Relaxed structures: Al8As7Sb

One point defect at a time was put into Al8As7Sb: Al-on-As antisite (site 6 of 7); Sb-on-As antisite (site 6 of 7); H interstitial. The perfect cell has 32 atoms. Its lattice was held, and the atoms relaxed.

Al8As7Sb (Pm), relaxed in r2SCAN (VASP):
{"group": "Pm", "cell": {"a": 9.671, "b": 4.049, "c": 9.672, "beta": 92.9}, "sites": [["Al", "1a", 0.3328, 0, 0.6631], ["Al", "1a", 0.4175, 0, 0.0646], ["Al", "1a", 0.8301, 0, 0.1668], ["Al", "1a", 0.919, 0, 0.5881], ["Al", "1b", 0.0817, 0.5, 0.9162], ["Al", "1b", 0.1521, 0.5, 0.3367], ["Al", "1b", 0.5948, 0.5, 0.4278], ["Al", "1b", 0.6685, 0.5, 0.8326], ["As", "1a", 0.1427, 0, 0.4815], ["As", "1a", 0.2248, 0, 0.8888], ["As", "1a", 0.6498, 0, 0.9749], ["As", "1a", 0.7361, 0, 0.4006], ["As", "1b", 0.4796, 0.5, 0.6494], ["As", "1b", 0.896, 0.5, 0.7306], ["As", "1b", 0.9741, 0.5, 0.1442], ["Sb", "1b", 0.3966, 0.5, 0.2303]]}

A neutral Al-on-As antisite (site 6 of 7) in Al8As7Sb (Pm), 32-atom cell, spin-polarized, relaxed in r2SCAN (VASP):
32
Lattice="0 -8.0973 0 9.6711 0 0.0032 -0.4924 4.0487 9.6595" pbc="T T T"
Al 4.046 -4.077 0.646
Al 4.046 0.028 0.646
As 9.36 -6.073 1.398
As 9.388 -2.024 1.423
Al 7.977 -4.032 1.586
Al 7.977 -0.016 1.586
Sb 3.699 -2.024 2.206
Sb 3.738 -6.073 2.274
Al 1.296 -6.073 3.267
Al 1.295 -2.024 3.281
As 6.9 -4.024 3.812
As 6.9 -0.024 3.812
Al 5.506 -2.024 4.097
Al 5.57 -6.073 4.155
As 1.119 -4.052 4.67
As 1.119 0.003 4.67
Al 8.529 -3.975 5.63
Al 8.529 -0.074 5.63
As 4.233 2.024 6.228
As 4.318 -2.024 6.251
Al 2.865 -4.028 6.415
Al 2.865 -0.021 6.415
As 8.307 -2.024 7.101
Al 8.355 2.024 7.143
Al 6.038 -2.024 8.031
Al 5.898 2.024 7.994
As 1.801 -4.021 8.624
As 1.801 -0.027 8.624
Al 0.378 -2.024 8.871
Al 0.444 2.024 8.898
As 5.833 -4.053 9.403
As 5.833 0.004 9.403

A neutral Al-on-As antisite (site 6 of 7) in Al8As7Sb (Pm), 32-atom cell, spin-polarized, relaxed in PBEsol (Quantum ESPRESSO):
32
Lattice="0 -8.0979 0 9.6648 0 0.0006 -0.4947 4.049 9.653" pbc="T T T"
Al 4.05 -4.083 0.651
Al 4.05 0.034 0.651
As 9.354 -6.073 1.397
As 9.384 -2.024 1.408
Al 7.974 -4.033 1.581
Al 7.974 -0.016 1.581
Sb 3.688 -2.024 2.195
Sb 3.74 -6.073 2.282
Al 1.3 -6.073 3.266
Al 1.292 -2.024 3.275
As 6.897 -4.021 3.807
As 6.897 -0.028 3.807
Al 5.492 -2.024 4.084
Al 5.571 -6.073 4.159
As 1.112 -4.051 4.665
As 1.112 0.002 4.665
Al 8.52 -3.976 5.636
Al 8.52 -0.073 5.636
As 4.312 -2.024 6.243
As 4.211 2.024 6.218
Al 2.858 -4.022 6.405
Al 2.858 -0.027 6.405
As 8.297 -2.024 7.104
Al 8.336 2.024 7.145
Al 6.023 -2.024 8.031
Al 5.895 2.024 7.965
As 1.801 -4.019 8.619
As 1.801 -0.03 8.619
Al 0.378 -2.024 8.871
Al 0.453 2.024 8.883
As 5.833 -4.06 9.391
As 5.833 0.011 9.391

A neutral Sb-on-As antisite (site 6 of 7) in Al8As7Sb (Pm), 32-atom cell, relaxed in r2SCAN (VASP):
32
Lattice="0 -8.0973 0 9.6711 0 0.0032 -0.4924 4.0487 9.6595" pbc="T T T"
Al 4.017 -4.096 0.651
Al 4.017 0.047 0.651
As 9.348 -6.073 1.395
As 9.355 -2.024 1.427
Al 7.946 -4.048 1.598
Al 7.946 0 1.598
Sb 3.731 -2.024 2.179
Sb 3.713 -6.073 2.29
Al 1.34 -2.024 3.236
Al 1.289 -6.073 3.264
As 6.905 -4.033 3.838
As 6.905 -0.015 3.838
Al 5.516 -2.024 4.104
Al 5.558 -6.073 4.166
As 1.163 -4.028 4.631
As 1.163 -0.02 4.631
Al 8.608 -3.949 5.6
Al 8.608 -0.1 5.6
As 4.315 -2.024 6.256
As 4.275 2.024 6.274
Al 2.879 -4.04 6.407
Al 2.879 -0.009 6.407
As 8.308 -2.024 7.062
Sb 8.307 2.024 7.072
Al 6.05 -2.024 8.019
Al 5.916 2.024 8.107
As 1.769 -4.022 8.607
As 1.769 -0.026 8.607
Al 0.34 -2.024 8.853
Al 0.45 2.024 8.96
As 5.79 -4.018 9.43
As 5.79 -0.031 9.43

A neutral Sb-on-As antisite (site 6 of 7) in Al8As7Sb (Pm), 32-atom cell, relaxed in PBEsol (Quantum ESPRESSO):
32
Lattice="0 -8.0979 0 9.6648 0 0.0006 -0.4947 4.049 9.653" pbc="T T T"
Al 4.013 -4.103 0.655
Al 4.013 0.054 0.655
As 9.341 -6.073 1.391
As 9.345 -2.024 1.421
Al 7.94 -4.05 1.596
Al 7.94 0.001 1.596
Sb 3.728 -2.024 2.168
Sb 3.711 -6.073 2.297
Al 1.344 -2.024 3.227
Al 1.289 -6.073 3.261
As 6.898 -4.032 3.833
As 6.898 -0.017 3.833
Al 5.504 -2.024 4.095
Al 5.557 -6.073 4.166
As 1.165 -4.028 4.623
As 1.165 -0.021 4.623
Al 8.603 -3.952 5.597
Al 8.603 -0.097 5.597
As 4.307 -2.024 6.249
As 4.27 2.024 6.27
Al 2.876 -4.04 6.402
Al 2.876 -0.009 6.402
As 8.3 -2.024 7.056
Sb 8.299 2.024 7.063
Al 6.043 -2.024 8.01
Al 5.913 2.024 8.102
As 1.763 -4.022 8.6
As 1.763 -0.027 8.6
Al 0.337 -2.024 8.848
Al 0.446 2.024 8.954
As 5.783 -4.016 9.422
As 5.783 -0.033 9.422

A neutral H interstitial in Al8As7Sb (Pm), 32-atom cell, spin-polarized, relaxed in r2SCAN (VASP):
33
Lattice="0 -8.0973 0 9.6711 0 0.0032 -0.4924 4.0487 9.6595" pbc="T T T"
Al 4.011 -4.049 0.53
Al 4.03 0 0.594
As 9.279 -6.079 1.362
As 9.279 -2.018 1.362
Al 7.913 -4.049 1.579
Al 7.905 0 1.614
Sb 3.779 -6.053 2.243
H 1.47 -4.049 2.187
Sb 3.779 -2.044 2.243
Al 1.314 -5.698 3.078
Al 1.314 -2.399 3.078
As 6.94 -4.049 3.873
As 6.925 0 3.883
Al 5.568 -6.067 4.181
Al 5.568 -2.031 4.181
As 1.21 0 4.398
As 1.127 -4.049 4.882
Al 8.733 0 5.579
Al 8.555 -4.049 5.74
As 4.299 -2.003 6.283
Al 2.799 0 6.289
As 4.299 2.003 6.283
Al 2.935 -4.049 6.508
As 8.309 -1.982 7.032
As 8.309 1.982 7.032
Al 6.062 -2.003 8.009
Al 6.062 2.003 8.009
As 1.72 0 8.539
As 1.715 -4.049 8.645
Al 0.303 -2.011 8.85
Al 0.303 2.011 8.85
As 5.809 -4.049 9.376
As 5.795 0 9.39

A neutral H interstitial in Al8As7Sb (Pm), 32-atom cell, spin-polarized, relaxed in PBEsol (Quantum ESPRESSO):
33
Lattice="0 -8.0979 0 9.6648 0 0.0006 -0.4947 4.049 9.653" pbc="T T T"
Al 3.988 -4.049 0.546
Al 4.025 0 0.601
As 9.269 -6.084 1.363
As 9.269 -2.014 1.363
Al 7.91 -4.049 1.581
Al 7.886 0 1.616
H 1.478 -4.049 2.137
Sb 3.782 -6.058 2.245
Sb 3.782 -2.04 2.245
Al 1.319 -5.696 3.069
Al 1.319 -2.402 3.069
As 6.938 -4.049 3.871
As 6.919 0 3.889
Al 5.562 -6.065 4.184
Al 5.562 -2.033 4.184
As 1.222 0 4.352
As 1.134 -4.049 4.879
Al 8.75 0 5.561
Al 8.549 -4.049 5.741
As 4.288 -1.995 6.285
Al 2.781 0 6.269
As 4.288 1.995 6.285
Al 2.939 -4.049 6.514
As 8.303 -1.973 7.02
As 8.303 1.973 7.02
Al 6.055 -1.996 8.005
Al 6.055 1.996 8.005
As 1.711 0 8.527
As 1.705 -4.049 8.644
Al 0.297 -2.01 8.848
Al 0.297 2.01 8.848
As 5.803 -4.049 9.362
As 5.778 0 9.397
